Relaxed structures: EuCd2Sb2

Films of EuCd2Sb2 with (0001) faces were cut to different thicknesses. Each has the bulk's composition, and bare surfaces. The in-plane lattice was held at the bulk's, and all atoms relaxed.

The (0001) surface of EuCd2Sb2 (P-3m1), 7.4 Å film, spin-polarized, relaxed in PBEsol (our DFT code):
5
Lattice="4.6934 0 0 -2.3467 4.0646 0 0 0 18.4102" pbc="T T F"
Cd 2.347 1.355 6.839
Sb 0 2.71 7.293
Eu 0 0 9.205
Sb 2.347 1.355 11.117
Cd 0 2.71 11.571

The (0001) surface of EuCd2Sb2 (P-3m1), 7.4 Å film, spin-polarized, relaxed in r2SCAN (VASP):
5
Lattice="4.7451 0 0 -2.3726 4.1094 0 0 0 18.4102" pbc="T T F"
Cd 2.373 1.37 6.72
Sb 0 2.74 7.197
Eu 0 0 9.205
Sb 2.373 1.37 11.214
Cd 0 2.74 11.69

The (0001) surface of EuCd2Sb2 (P-3m1), 14.9 Å film, spin-polarized, relaxed in PBEsol (our DFT code):
10
Lattice="4.6934 0 0 -2.3467 4.0646 0 0 0 25.8565" pbc="T T F"
Cd 2.347 1.355 6.838
Sb 0 2.71 7.293
Eu 0 0 9.217
Sb 2.347 1.355 10.999
Cd 0 2.71 11.906
Cd 2.347 1.355 13.95
Sb 0 2.71 14.858
Eu 0 0 16.639
Sb 2.347 1.355 18.564
Cd 0 2.71 19.018

The (0001) surface of EuCd2Sb2 (P-3m1), 14.9 Å film, spin-polarized, relaxed in r2SCAN (VASP):
10
Lattice="4.7451 0 0 -2.3726 4.1094 0 0 0 25.8565" pbc="T T F"
Cd 2.373 1.37 6.612
Sb 0 2.74 7.09
Eu 0 0 9.108
Sb 2.373 1.37 10.976
Cd 0 2.74 11.893
Cd 2.373 1.37 13.964
Sb 0 2.74 14.88
Eu 0 0 16.749
Sb 2.373 1.37 18.767
Cd 0 2.74 19.245

The (0001) surface of EuCd2Sb2 (P-3m1), 22.3 Å film, spin-polarized, relaxed in PBEsol (our DFT code):
15
Lattice="4.6934 0 0 -2.3467 4.0646 0 0 0 33.3028" pbc="T T F"
Cd 2.347 1.355 6.841
Sb 0 2.71 7.296
Eu 0 0 9.222
Sb 2.347 1.355 11
Cd 0 2.71 11.912
Cd 2.347 1.355 13.953
Sb 0 2.71 14.861
Eu 0 0 16.651
Sb 2.347 1.355 18.442
Cd 0 2.71 19.35
Cd 2.347 1.355 21.391
Sb 0 2.71 22.303
Eu 0 0 24.081
Sb 2.347 1.355 26.007
Cd 0 2.71 26.462

The (0001) surface of EuCd2Sb2 (P-3m1), 22.3 Å film, spin-polarized, relaxed in r2SCAN (VASP):
15
Lattice="4.7451 0 0 -2.3726 4.1094 0 0 0 33.3028" pbc="T T F"
Cd 2.373 1.37 6.497
Sb 0 2.74 6.976
Eu 0 0 8.995
Sb 2.373 1.37 10.863
Cd 0 2.74 11.783
Cd 2.373 1.37 13.855
Sb 0 2.74 14.771
Eu 0 0 16.651
Sb 2.373 1.37 18.532
Cd 0 2.74 19.447
Cd 2.373 1.37 21.52
Sb 0 2.74 22.44
Eu 0 0 24.308
Sb 2.373 1.37 26.326
Cd 0 2.74 26.806
